Relaxed structures: Ta2NbWAl12

Hydrostatic pressure was applied to Ta2NbWAl12. The atoms and the lattice relaxed at each pressure.

Ta2NbWAl12 (Pmmm), at 5 GPa, relaxed in PBEsol:
{"group": "Pmmm", "cell": {"a": 3.786, "b": 7.537, "c": 8.355}, "sites": [["Al", "1c", 0, 0, 0.5], ["Al", "1g", 0, 0.5, 0.5], ["Al", "2o", 0.5, 0.2467, 0], ["Al", "2s", 0.5, 0, 0.2491], ["Al", "2t", 0.5, 0.5, 0.2492], ["Al", "4u", 0, 0.2488, 0.2492], ["Nb", "1e", 0, 0.5, 0], ["Ta", "2p", 0.5, 0.2482, 0.5], ["W", "1a", 0, 0, 0]]}

Ta2NbWAl12 (Pmmm), at 10 GPa, relaxed in PBEsol:
{"group": "Pmmm", "cell": {"a": 3.749, "b": 7.466, "c": 8.271}, "sites": [["Al", "1c", 0, 0, 0.5], ["Al", "1g", 0, 0.5, 0.5], ["Al", "2o", 0.5, 0.2472, 0], ["Al", "2s", 0.5, 0, 0.2492], ["Al", "2t", 0.5, 0.5, 0.2492], ["Al", "4u", 0, 0.2488, 0.2492], ["Nb", "1e", 0, 0.5, 0], ["Ta", "2p", 0.5, 0.2483, 0.5], ["W", "1a", 0, 0, 0]]}

Ta2NbWAl12 (Pmmm), at 20 GPa, relaxed in PBEsol:
{"group": "Pmmm", "cell": {"a": 3.686, "b": 7.345, "c": 8.131}, "sites": [["Al", "1c", 0, 0, 0.5], ["Al", "1g", 0, 0.5, 0.5], ["Al", "2o", 0.5, 0.2481, 0], ["Al", "2s", 0.5, 0, 0.2493], ["Al", "2t", 0.5, 0.5, 0.2492], ["Al", "4u", 0, 0.249, 0.2493], ["Nb", "1e", 0, 0.5, 0], ["Ta", "2p", 0.5, 0.2485, 0.5], ["W", "1a", 0, 0, 0]]}
